Magnetic moments of Ta6Cr3Co3C2 (Imm2)

The starting structure is Materials Project mp-1218084.

Method
VASP relaxed the atoms and the lattice in PBE, with PBE PAW potentials (C, Cr_pv, Co, Ta_pv), a 520 eV cutoff, Gaussian smearing of 0.1 eV and 5×5×5 k-points along the computed cell's own vectors. The spins are collinear and spin–orbit coupling is left out, so no moment has an orbital part. An atom's moment is the part within a sphere round it, so the atoms' moments needn't add up to the cell's.

Computing times, on virtual CPUs of a shared Intel Xeon server
Method | k-points | Work | Runs | Total CPU time
PBE (VASP) | 5×5×5 | 1 cell of 28 atoms, relaxed | 5 | 18 h
A total includes any relaxation, mostly from another method's geometry, and further runs for band edges, spin states, other properties or references, whose cells and meshes can differ.

The PBE formation energy is against the pure elements, each relaxed by the same method, and has no fitted corrections. In a test on known compounds, such values lay typically 0.05 eV per atom from measured enthalpies, and over 0.18 in one case of ten. It doesn't show whether the crystal is stable against other compounds.

Structure
The crystal is orthorhombic, Imm2 (No. 44), with a = 8.038 Å, b = 8.072 Å, c = 11.416 Å. These and the sites are of the conventional cell, and the computed one has 28 atoms.

Element | Site | Position | Spin moment in PBE (μB)
C | 4d | 0, 0.2502, 0.9990 | 0.00
C | 4c | 0.2499, 0, 0.7493 | 0.00
Cr | 4d | 0, 0.2498, 0.5037 | 0.01
Cr | 4c | 0.2529, 0, 0.2496 | 0.01
Cr | 4d | 0, 0.1541, 0.2994 | 0.01
Co | 4c | 0.1544, 0, 0.4546 | 0.01
Co | 4d | 0, 0.3490, 0.6997 | 0.00
Co | 4c | 0.3451, 0, 0.0470 | 0.00
Ta | 2a | 0, 0, 0.0719 | 0.00
Ta | 2a | 0, 0, 0.6805 | 0.00
Ta | 8e | 0.3040, 0.3044, 0.3738 | 0.00
Ta | 2b | 1/2, 0, 0.4296 | 0.00
Ta | 2b | 0, 1/2, 0.3204 | 0.00
Ta | 8e | 0.1939, 0.3058, 0.1244 | 0.00

Results
Property | Method and value
Net spin moment of the 28-atom cell | PBE gives 0.07 μB
Formation energy | PBE gives −0.338 eV/atom
Volume | PBE gives 13.23 Å³ per atom

In PBE the state given has no atom with a moment of 0.1 μB or more, and no gap or one of under 0.1 eV. Its spins started with sizes of 3 μB on Cr and 2.5 μB on Co. The crystal was first relaxed from a start with parallel spins, and two other patterns of signs were then tried at that geometry. Both ended with much the same moments as the first. An order that wasn't tried may lie lower. The relaxation kept the symmetry of the atoms and their starting spins. Any distortions of under 0.02 Å were then averaged out.